Cr4MnSi3 (I4/mcm)

The starting structure is that of MnFe4B2Si (I4/mcm), with B replaced by Si, and Fe replaced by Cr.

VASP relaxed the atoms and the lattice in PBE, with PBE PAW potentials (Si, Cr_pv, Mn_pv), a 520 eV cutoff, Gaussian smearing of 0.1 eV and 6×6×6 k-points along the computed cell's own vectors. The spins are collinear and spin–orbit coupling is left out, so no moment has an orbital part. An atom's moment is the part within a sphere round it, so the atoms' moments needn't add up to the cell's. In a test, such moments on V to Ni lay typically 0.2 to 0.4 μB from measured ordered moments. In a test, a search of spin orders like the one below ended with antiparallel spins for three in four known antiferromagnets, and with parallel ones for seven in eight ferromagnets.

Computing times, on virtual CPUs of a shared Intel Xeon server
Method | k-points | Work | Runs | Total CPU time
PBE (VASP) | 6×6×6 | 1 cell of 16 atoms, relaxed | 6 | 7.6 h
A total includes any relaxation, mostly from another method's geometry, and further runs for band edges, spin states, other properties or references, whose cells and meshes can differ.

The PBE formation energy is against the pure elements, each relaxed by the same method, and has no fitted corrections. In a test on known compounds, such values lay typically 0.05 eV per atom from measured enthalpies, and over 0.18 in one case of ten. It doesn't show whether the crystal is stable against other compounds.

Property | Method and value
Net spin moment of the 16-atom cell | PBE gives 12.50 μB
Formation energy | PBE gives −0.191 eV/atom
Volume | PBE gives 12.19 Å³ per atom

In PBE the state given has parallel spins, and no gap or one of under 0.1 eV. Its spins started with sizes of 3 μB on Cr and 4 μB on Mn. The crystal was first relaxed from a start with parallel spins, and two other patterns of signs were then tried at that geometry. The first state is the one given. The nearest other had antiparallel spins that cancel, and lay 40 meV per atom of Cr or Mn above it. An order that wasn't tried may lie lower. The relaxation kept the symmetry of the atoms and their starting spins. Any distortions of under 0.02 Å were then averaged out.

The crystal is tetragonal (I4/mcm). Its 16-atom cell in fractional coordinates:
a, b, c = 6.89, 6.89, 6.89 Å; α, β, γ = 128.45°, 128.45°, 75.9°
Si 0.8608 0.3608 0.2216
Si 0.1392 0.6392 0.7784
Si 0.3608 0.1392 0.5
Si 0.6392 0.8608 0.5
Si 0.25 0.25 0
Si 0.75 0.75 0
Cr 0.5061 0.0061 0.8181
Cr 0.188 0.688 0.1819
Cr 0.0061 0.188 0.5
Cr 0.688 0.5061 0.5
Cr 0.4939 0.9939 0.1819
Cr 0.812 0.312 0.8181
Cr 0.9939 0.812 0.5
Cr 0.312 0.4939 0.5
Mn 0.5 0.5 0
Mn 0 0 0

Spin moments in μB, in the same order of atoms:
PBE: −0.06 −0.06 −0.06 −0.06 −0.06 −0.06 1.11 1.11 1.11 1.11 1.11 1.11 1.11 1.11 1.89 1.89